Relaxed structures: Sr4Bi3

The amount of In in Sr4Bi3 was varied, by putting it in place of one Bi atom in cells of 28 and 14 atoms. In each cell the atoms and the lattice relaxed.

Sr4Bi3 (I-43d), relaxed in PBE (VASP):
{"group": "I-43d", "cell": {"a": 10.218}, "sites": [["Bi", "12a", 0, 0.25, 0.375], ["Sr", "16c", 0.0724, 0.0724, 0.0724]]}

In substituting for Bi in Sr4Bi3 (I-43d), 8.33% In, relaxed in PBE (VASP) (doubtful: the cells may differ in a second way, such as a distortion that only some of them made, so their differences needn't come from the stated change):
28
Lattice="10.2481 0.0226 0.0048 -0.0048 0.0027 -10.2463 0.0226 10.2976 -0.0027" pbc="T T T"
Bi 7.697 1.185 -10.234
Bi 2.555 3.983 -10.235
Sr 0.742 0.859 -9.386
Sr 9.508 4.303 -9.383
Sr 3.505 6.876 -8.616
Sr 6.735 8.6 -8.623
In 10.219 7.747 -8.191
Bi 6.625 5.29 -7.782
Bi 3.654 10.186 -7.782
Sr 7.026 1.885 -6.965
Sr 3.224 3.281 -6.967
Bi 0.002 2.568 -6.293
Sr 9.428 5.712 -5.523
Sr 0.853 9.742 -5.534
Bi 2.439 6.513 -5.436
Bi 7.841 8.941 -5.445
Sr 5.743 5.886 -4.525
Sr 4.534 9.578 -4.527
Bi 5.13 2.583 -3.938
Sr 8.419 1.975 -3.23
Sr 1.841 3.191 -3.232
Bi 9.026 5.225 -2.314
Bi 1.256 10.237 -2.325
Sr 1.909 6.932 -2.097
Sr 8.37 8.53 -2.096
Bi 5.138 7.734 -1.517
Sr 4.351 0.718 -0.806
Sr 5.907 4.456 -0.805

In substituting for Bi in Sr4Bi3 (I-43d), 16.7% In, relaxed in PBE (VASP):
{"group": "I-4", "cell": {"a": 10.277, "c": 10.194}, "sites": [["Bi", "2c", 0, 0.5, 0.25], ["Bi", "8g", 0.1341, 0.2515, 0.6328], ["In", "2a", 0, 0, 0], ["Sr", "8g", 0.0739, 0.185, 0.313], ["Sr", "8g", 0.0744, 0.3329, 0.95]]}
